Relaxed structures: Sn2Ge7Si7

In Sn2Ge7Si7, one Sn atom in 4 (next to 3 Ge and 1 Si) was replaced by Al or Sb. All runs used one cell of 32 atoms, in which the atoms and the lattice relaxed.

Sn2Ge7Si7 (Pm), relaxed in r2SCAN (our DFT code):
{"group": "Pm", "cell": {"a": 6.934, "b": 3.995, "c": 13.217, "beta": 90.03}, "sites": [["Ge", "1a", 0.1597, 0, 0.2099], ["Ge", "1a", 0.8404, 0, 0.472], ["Ge", "1a", 0.8494, 0, 0.9571], ["Ge", "1b", 0.3295, 0.5, 0.273], ["Ge", "1b", 0.3313, 0.5, 0.781], ["Ge", "1b", 0.6742, 0.5, 0.2293], ["Ge", "1b", 0.6788, 0.5, 0.5376], ["Si", "1a", 0.1536, 0, 0.5429], ["Si", "1a", 0.1617, 0, 0.7207], ["Si", "1a", 0.1661, 0, 0.0245], ["Si", "1a", 0.8344, 0, 0.7763], ["Si", "1a", 0.839, 0, 0.2869], ["Si", "1b", 0.3176, 0.5, 0.9658], ["Si", "1b", 0.6706, 0.5, 0.7212], ["Sn", "1b", 0.3275, 0.5, 0.4707], ["Sn", "1b", 0.6663, 0.5, 0.0312]]}

Sn2Ge7Si7 (Pm), relaxed in PBEsol (our DFT code):
{"group": "Pm", "cell": {"a": 6.938, "b": 3.979, "c": 13.186, "beta": 90.02}, "sites": [["Ge", "1a", 0.3289, 0, 0.273], ["Ge", "1a", 0.3304, 0, 0.7807], ["Ge", "1a", 0.6733, 0, 0.2292], ["Ge", "1a", 0.6799, 0, 0.5382], ["Ge", "1b", 0.1586, 0.5, 0.2097], ["Ge", "1b", 0.8415, 0.5, 0.4715], ["Ge", "1b", 0.8514, 0.5, 0.9564], ["Si", "1a", 0.318, 0, 0.9657], ["Si", "1a", 0.6699, 0, 0.7219], ["Si", "1b", 0.1532, 0.5, 0.5436], ["Si", "1b", 0.1598, 0.5, 0.721], ["Si", "1b", 0.167, 0.5, 0.0246], ["Si", "1b", 0.8341, 0.5, 0.7757], ["Si", "1b", 0.8389, 0.5, 0.2867], ["Sn", "1a", 0.3288, 0, 0.4709], ["Sn", "1a", 0.6662, 0, 0.031]]}

Sn2Ge7Si7 (Pm), relaxed in BEEF-vdW (VASP):
{"group": "Pm", "cell": {"a": 7.031, "b": 4.042, "c": 13.383, "beta": 90.05}, "sites": [["Ge", "1a", 0.3297, 0, 0.2729], ["Ge", "1a", 0.331, 0, 0.781], ["Ge", "1a", 0.6755, 0, 0.2298], ["Ge", "1a", 0.6785, 0, 0.5384], ["Ge", "1b", 0.1591, 0.5, 0.2088], ["Ge", "1b", 0.8421, 0.5, 0.4721], ["Ge", "1b", 0.8499, 0.5, 0.9561], ["Si", "1a", 0.3163, 0, 0.9659], ["Si", "1a", 0.6718, 0, 0.7218], ["Si", "1b", 0.1534, 0.5, 0.5442], ["Si", "1b", 0.1601, 0.5, 0.7207], ["Si", "1b", 0.1661, 0.5, 0.0233], ["Si", "1b", 0.8349, 0.5, 0.7755], ["Si", "1b", 0.8404, 0.5, 0.287], ["Sn", "1a", 0.3263, 0, 0.4717], ["Sn", "1a", 0.6649, 0, 0.0308]]}

Sn2Ge7Si7 (Pm), relaxed in HSE06 (our DFT code):
{"group": "Pm", "cell": {"a": 6.936, "b": 3.996, "c": 13.223, "beta": 90.03}, "sites": [["Ge", "1a", 0.1598, 0, 0.21], ["Ge", "1a", 0.8404, 0, 0.472], ["Ge", "1a", 0.8492, 0, 0.9573], ["Ge", "1b", 0.3296, 0.5, 0.2732], ["Ge", "1b", 0.3312, 0.5, 0.7808], ["Ge", "1b", 0.6743, 0.5, 0.2291], ["Ge", "1b", 0.6784, 0.5, 0.5375], ["Si", "1a", 0.154, 0, 0.5428], ["Si", "1a", 0.1615, 0, 0.7207], ["Si", "1a", 0.1664, 0, 0.0245], ["Si", "1a", 0.8345, 0, 0.7763], ["Si", "1a", 0.8392, 0, 0.2868], ["Si", "1b", 0.3176, 0.5, 0.9658], ["Si", "1b", 0.6708, 0.5, 0.7214], ["Sn", "1b", 0.3273, 0.5, 0.4709], ["Sn", "1b", 0.6658, 0.5, 0.031]]}

Sn2Ge7Si7 (Pm), relaxed in LDA (CP2K):
{"group": "Pm", "cell": {"a": 6.846, "b": 3.939, "c": 13.037, "beta": 90.03}, "sites": [["Ge", "1a", 0.16, 0, 0.2106], ["Ge", "1a", 0.8399, 0, 0.4717], ["Ge", "1a", 0.8491, 0, 0.9578], ["Ge", "1b", 0.3296, 0.5, 0.2734], ["Ge", "1b", 0.3313, 0.5, 0.7809], ["Ge", "1b", 0.6731, 0.5, 0.2285], ["Ge", "1b", 0.6785, 0.5, 0.5373], ["Si", "1a", 0.1539, 0, 0.5422], ["Si", "1a", 0.1616, 0, 0.7206], ["Si", "1a", 0.1665, 0, 0.0252], ["Si", "1a", 0.8344, 0, 0.7764], ["Si", "1a", 0.8385, 0, 0.2866], ["Si", "1b", 0.3188, 0.5, 0.9659], ["Si", "1b", 0.6701, 0.5, 0.7213], ["Sn", "1b", 0.3282, 0.5, 0.4707], ["Sn", "1b", 0.6666, 0.5, 0.031]]}

Al substituting for Sn (next to 3 Ge and 1 Si) in Sn2Ge7Si7 (Pm), 1 in 4, relaxed in r2SCAN (our DFT code):
32
Lattice="0 -7.8847 0 6.9329 -3.9423 0.0059 0.0113 3.9423 13.2188" pbc="T T T"
Si 5.799 -9.846 0.326
Si 5.799 -5.923 0.326
Al 2.392 -7.885 0.434
Sn 2.294 -3.942 0.403
Ge 5.835 -9.847 2.772
Ge 5.835 -5.923 2.772
Ge 2.252 -7.885 2.903
Ge 2.26 -3.942 3.02
Ge 4.612 -7.885 3.596
Ge 4.648 -3.942 3.598
Si 1.126 -5.936 3.777
Si 1.126 -1.948 3.777
Sn 4.652 -7.885 6.201
Ge 1.108 -5.918 6.217
Sn 4.658 -3.942 6.204
Ge 1.108 -1.967 6.217
Ge 2.235 -3.942 7.117
Ge 2.236 0 7.139
Si 5.885 -5.916 7.196
Si 5.885 -1.969 7.196
Si 5.818 -5.91 9.539
Si 2.293 -3.942 9.533
Si 5.818 -1.974 9.539
Si 2.287 0 9.561
Si 1.142 -1.978 10.299
Ge 4.636 0 10.346
Si 1.142 1.978 10.299
Ge 4.633 -3.942 10.355
Ge 1.086 -2.101 12.68
Ge 1.086 2.101 12.68
Si 4.689 -3.942 12.792
Si 4.735 0 12.783

Al substituting for Sn (next to 3 Ge and 1 Si) in Sn2Ge7Si7 (Pm), 1 in 4, relaxed in PBEsol (our DFT code):
32
Lattice="0 -7.8662 0 6.9244 -3.9331 0.0049 0.0093 3.9331 13.1913" pbc="T T T"
Si 5.797 -9.826 0.32
Si 5.797 -5.906 0.32
Al 2.409 -7.866 0.441
Sn 2.279 -3.933 0.399
Ge 5.83 -9.821 2.758
Ge 5.83 -5.911 2.758
Ge 2.241 -7.866 2.902
Ge 2.254 -3.933 3.014
Ge 4.601 -7.866 3.583
Ge 4.642 -3.933 3.582
Si 1.117 -5.921 3.772
Si 1.117 -1.945 3.772
Sn 4.646 -7.866 6.184
Ge 1.103 -5.904 6.205
Sn 4.653 -3.933 6.185
Ge 1.103 -1.962 6.205
Ge 2.235 -3.933 7.101
Ge 2.235 0 7.126
Si 5.875 -5.902 7.186
Si 5.875 -1.964 7.186
Si 5.807 -5.896 9.524
Si 2.289 -3.933 9.513
Si 5.807 -1.97 9.524
Si 2.285 0 9.545
Ge 4.622 -3.933 10.335
Si 1.139 -1.974 10.27
Ge 4.627 0 10.33
Si 1.139 1.974 10.27
Ge 1.088 -2.112 12.65
Ge 1.088 2.112 12.65
Si 4.693 -3.933 12.766
Si 4.719 0 12.764

Al substituting for Sn (next to 3 Ge and 1 Si) in Sn2Ge7Si7 (Pm), 1 in 4, relaxed in BEEF-vdW (VASP):
32
Lattice="0 -7.9759 0 7.0182 -3.988 0.0075 0.0143 3.988 13.3842" pbc="T T T"
Si 5.868 -9.962 0.317
Si 5.868 -5.99 0.317
Al 2.439 -7.976 0.432
Sn 2.325 -3.988 0.398
Ge 5.913 -9.959 2.795
Ge 5.913 -5.992 2.795
Ge 2.271 -7.976 2.93
Ge 2.281 -3.988 3.059
Ge 4.667 -7.976 3.644
Ge 4.708 -3.988 3.647
Si 1.135 -6.006 3.824
Si 1.135 -1.97 3.824
Sn 4.719 -7.976 6.292
Ge 1.113 -5.987 6.296
Sn 4.726 -3.988 6.296
Ge 1.113 -1.989 6.296
Ge 2.264 -3.988 7.217
Ge 2.265 0 7.243
Si 5.958 -5.984 7.304
Si 5.958 -1.992 7.304
Si 5.901 -5.979 9.658
Si 2.312 -3.988 9.66
Si 5.901 -1.997 9.658
Si 2.306 0 9.693
Si 1.155 -2.003 10.419
Si 1.155 2.003 10.419
Ge 4.695 -3.988 10.489
Ge 4.698 0 10.479
Ge 1.1 -2.14 12.829
Ge 1.1 2.14 12.829
Si 4.802 0 12.947
Si 4.756 -3.988 12.958

Al substituting for Sn (next to 3 Ge and 1 Si) in Sn2Ge7Si7 (Pm), 1 in 4, relaxed in HSE06 (our DFT code):
32
Lattice="0 -7.9074 0 6.9195 -3.9537 0.0029 0.0054 3.9537 13.2243" pbc="T T T"
Si 5.784 -9.872 0.324
Si 5.784 -5.943 0.324
Al 2.381 -7.907 0.434
Sn 2.286 -3.954 0.399
Ge 5.821 -9.875 2.769
Ge 5.821 -5.94 2.769
Ge 2.243 -7.907 2.905
Ge 2.249 -3.954 3.016
Ge 4.605 -7.907 3.599
Ge 4.639 -3.954 3.597
Si 1.123 -5.953 3.778
Si 1.123 -1.955 3.778
Sn 4.646 -7.907 6.204
Ge 1.104 -5.935 6.219
Sn 4.651 -3.954 6.204
Ge 1.104 -1.973 6.219
Ge 2.228 -3.954 7.119
Ge 2.23 0 7.141
Si 5.865 -5.932 7.198
Si 5.865 -1.975 7.198
Si 5.802 -5.928 9.542
Si 2.283 -3.954 9.538
Si 5.802 -1.979 9.542
Si 2.276 0 9.565
Si 1.139 -1.984 10.3
Ge 4.625 0 10.349
Si 1.139 1.984 10.3
Ge 4.623 -3.954 10.356
Ge 1.081 -2.104 12.684
Ge 1.081 2.104 12.684
Si 4.671 -3.954 12.794
Si 4.722 0 12.788

Al substituting for Sn (next to 3 Ge and 1 Si) in Sn2Ge7Si7 (Pm), 1 in 4, relaxed in LDA (CP2K):
32
Lattice="0 -7.7813 0 6.8436 -3.8906 0.005 0.0095 3.8906 13.0455" pbc="T T T"
Si 5.725 -9.717 0.327
Si 5.725 -5.845 0.327
Al 2.368 -7.781 0.436
Sn 2.258 -3.891 0.397
Ge 5.757 -9.716 2.742
Ge 5.757 -5.846 2.742
Ge 2.226 -7.781 2.866
Ge 2.236 -3.891 2.972
Ge 4.551 -7.781 3.554
Ge 4.588 -3.891 3.552
Si 1.111 -5.857 3.728
Si 1.111 -1.924 3.728
Sn 4.587 -7.781 6.117
Ge 1.096 -5.839 6.137
Sn 4.594 -3.891 6.118
Ge 1.096 -1.943 6.137
Ge 2.211 -3.891 7.017
Ge 2.21 0 7.037
Si 5.801 -5.838 7.09
Si 5.801 -1.943 7.09
Si 5.738 -5.833 9.411
Si 2.266 -3.891 9.405
Si 5.738 -1.948 9.411
Si 2.261 0 9.432
Ge 4.572 -3.891 10.218
Si 1.126 -1.952 10.162
Ge 4.575 0 10.212
Si 1.126 1.952 10.162
Ge 1.075 -2.077 12.519
Ge 1.075 2.077 12.519
Si 4.629 -3.891 12.623
Si 4.661 0 12.62

Sb substituting for Sn (next to 3 Ge and 1 Si) in Sn2Ge7Si7 (Pm), 1 in 4, relaxed in r2SCAN (our DFT code):
32
Lattice="0 -8.0038 0 6.9773 -4.0019 0.0019 0.0038 4.0019 13.1589" pbc="T T T"
Si 5.805 -10.023 0.343
Si 5.805 -5.984 0.343
Sb 2.32 -8.004 0.379
Sn 2.366 -4.002 0.435
Ge 5.868 -10.017 2.777
Ge 5.868 -5.991 2.777
Ge 2.274 -4.002 3.044
Ge 2.283 -8.004 3.054
Ge 4.7 -8.004 3.574
Ge 4.678 -4.002 3.602
Si 1.11 -5.997 3.768
Si 1.11 -2.007 3.768
Sn 4.691 -8.004 6.2
Ge 1.116 -6.008 6.216
Sn 4.694 -4.002 6.215
Ge 1.116 -1.995 6.216
Si 5.913 -6.005 7.143
Ge 2.241 -4.002 7.068
Si 5.913 -1.999 7.143
Ge 2.244 0 7.076
Si 5.858 -6.005 9.491
Si 2.297 -4.002 9.502
Si 5.858 -1.999 9.491
Si 2.297 0 9.505
Si 1.152 -2.001 10.19
Si 1.152 2.001 10.19
Ge 4.672 -4.002 10.261
Ge 4.668 0 10.255
Ge 1.023 -1.945 12.578
Ge 1.023 1.945 12.578
Si 4.811 -4.002 12.7
Si 4.774 0 12.691

Sb substituting for Sn (next to 3 Ge and 1 Si) in Sn2Ge7Si7 (Pm), 1 in 4, relaxed in PBEsol (our DFT code):
32
Lattice="0 -7.9998 0 6.964 -3.9999 0.0021 0.004 3.9999 13.1132" pbc="T T T"
Si 5.791 -10.018 0.338
Si 5.791 -5.982 0.338
Sb 2.309 -8 0.376
Sn 2.366 -4 0.445
Ge 5.858 -10.012 2.764
Ge 5.858 -5.987 2.764
Ge 2.275 -8 3.049
Ge 2.267 -4 3.05
Ge 4.692 -8 3.553
Ge 4.672 -4 3.587
Si 1.103 -5.995 3.757
Si 1.103 -2.005 3.757
Sn 4.683 -8 6.175
Ge 1.113 -6.006 6.197
Sn 4.692 -4 6.195
Ge 1.113 -1.994 6.197
Ge 2.239 -4 7.038
Ge 2.24 0 7.049
Si 5.9 -6.004 7.123
Si 5.9 -1.996 7.123
Si 5.846 -6.002 9.466
Si 2.296 -4 9.468
Si 5.846 -1.998 9.466
Si 2.298 0 9.474
Si 1.155 -2 10.142
Si 1.155 2 10.142
Ge 4.662 -4 10.224
Ge 4.659 0 10.219
Ge 1.023 -1.935 12.528
Ge 1.023 1.935 12.528
Si 4.797 -4 12.66
Si 4.766 0 12.65

Sb substituting for Sn (next to 3 Ge and 1 Si) in Sn2Ge7Si7 (Pm), 1 in 4, relaxed in BEEF-vdW (VASP):
32
Lattice="0 -8.0951 0 7.0737 -4.0475 0.0032 0.0061 4.0475 13.3378" pbc="T T T"
Si 5.884 -10.136 0.336
Si 5.884 -6.054 0.336
Sb 2.355 -8.095 0.379
Sn 2.409 -4.048 0.443
Ge 5.953 -10.129 2.804
Ge 5.953 -6.061 2.804
Ge 2.309 -8.095 3.105
Ge 2.297 -4.048 3.099
Ge 4.768 -8.095 3.633
Ge 4.743 -4.048 3.656
Si 1.116 -6.064 3.819
Si 1.116 -2.031 3.819
Sn 4.763 -8.095 6.305
Ge 1.121 -6.076 6.3
Sn 4.77 -4.048 6.316
Ge 1.121 -2.019 6.3
Ge 2.274 -4.048 7.173
Ge 2.273 0 7.181
Si 5.998 -6.073 7.256
Si 5.998 -2.022 7.256
Si 5.954 -6.074 9.616
Si 2.321 -4.048 9.636
Si 5.954 -2.021 9.616
Si 2.32 0 9.641
Si 1.166 -2.025 10.317
Si 1.166 2.025 10.317
Ge 4.742 -4.048 10.395
Ge 4.739 0 10.394
Ge 1.037 -1.962 12.734
Ge 1.037 1.962 12.734
Si 4.881 -4.048 12.868
Si 4.851 0 12.864

Sb substituting for Sn (next to 3 Ge and 1 Si) in Sn2Ge7Si7 (Pm), 1 in 4, relaxed in HSE06 (our DFT code):
32
Lattice="0 -7.994 0 6.9767 -3.997 0.0038 0.0073 3.997 13.1668" pbc="T T T"
Si 5.796 -10.013 0.343
Si 5.796 -5.975 0.343
Sb 2.329 -7.994 0.365
Sn 2.368 -3.997 0.419
Ge 5.863 -10.004 2.779
Ge 5.863 -5.984 2.779
Ge 2.285 -7.994 3.034
Ge 2.28 -3.997 3.028
Ge 4.694 -7.994 3.588
Ge 4.675 -3.997 3.617
Si 1.116 -5.989 3.767
Si 1.116 -2.005 3.767
Sn 4.69 -7.994 6.215
Ge 1.12 -6.002 6.219
Sn 4.691 -3.997 6.229
Ge 1.12 -1.992 6.219
Ge 2.241 -3.997 7.083
Ge 2.246 0 7.088
Si 5.915 -5.996 7.15
Si 5.915 -1.998 7.15
Si 5.867 -5.996 9.501
Si 2.302 -3.997 9.519
Si 5.867 -1.998 9.501
Si 2.3 0 9.521
Si 1.153 -1.999 10.202
Si 1.153 1.999 10.202
Ge 4.68 -3.997 10.268
Ge 4.674 0 10.256
Ge 1.018 -1.946 12.59
Ge 1.018 1.946 12.59
Si 4.819 -3.997 12.705
Si 4.776 0 12.693

Sb substituting for Sn (next to 3 Ge and 1 Si) in Sn2Ge7Si7 (Pm), 1 in 4, relaxed in LDA (CP2K):
32
Lattice="0 -7.9207 0 6.8707 -3.9603 0.0023 0.0045 3.9603 12.9682" pbc="T T T"
Si 5.713 -9.92 0.344
Si 5.713 -5.922 0.344
Sb 2.278 -7.921 0.375
Sn 2.327 -3.96 0.431
Ge 5.773 -9.913 2.745
Ge 5.773 -5.929 2.745
Ge 2.248 -7.921 3.017
Ge 2.242 -3.96 2.997
Ge 4.631 -7.921 3.522
Ge 4.608 -3.96 3.551
Si 1.095 -5.932 3.717
Si 1.095 -1.989 3.717
Sn 4.617 -7.921 6.105
Ge 1.102 -5.945 6.131
Sn 4.62 -3.96 6.122
Ge 1.102 -1.976 6.131
Si 5.81 -5.943 7.028
Ge 2.206 -3.96 6.96
Si 5.81 -1.977 7.028
Ge 2.21 0 6.962
Si 5.764 -5.943 9.354
Si 2.268 -3.96 9.364
Si 5.764 -1.977 9.354
Si 2.272 0 9.365
Si 1.143 -1.979 10.036
Si 1.143 1.979 10.036
Ge 4.605 -3.96 10.113
Ge 4.602 0 10.108
Ge 1.015 -1.915 12.398
Ge 1.015 1.915 12.398
Si 4.741 -3.96 12.521
Si 4.698 0 12.512
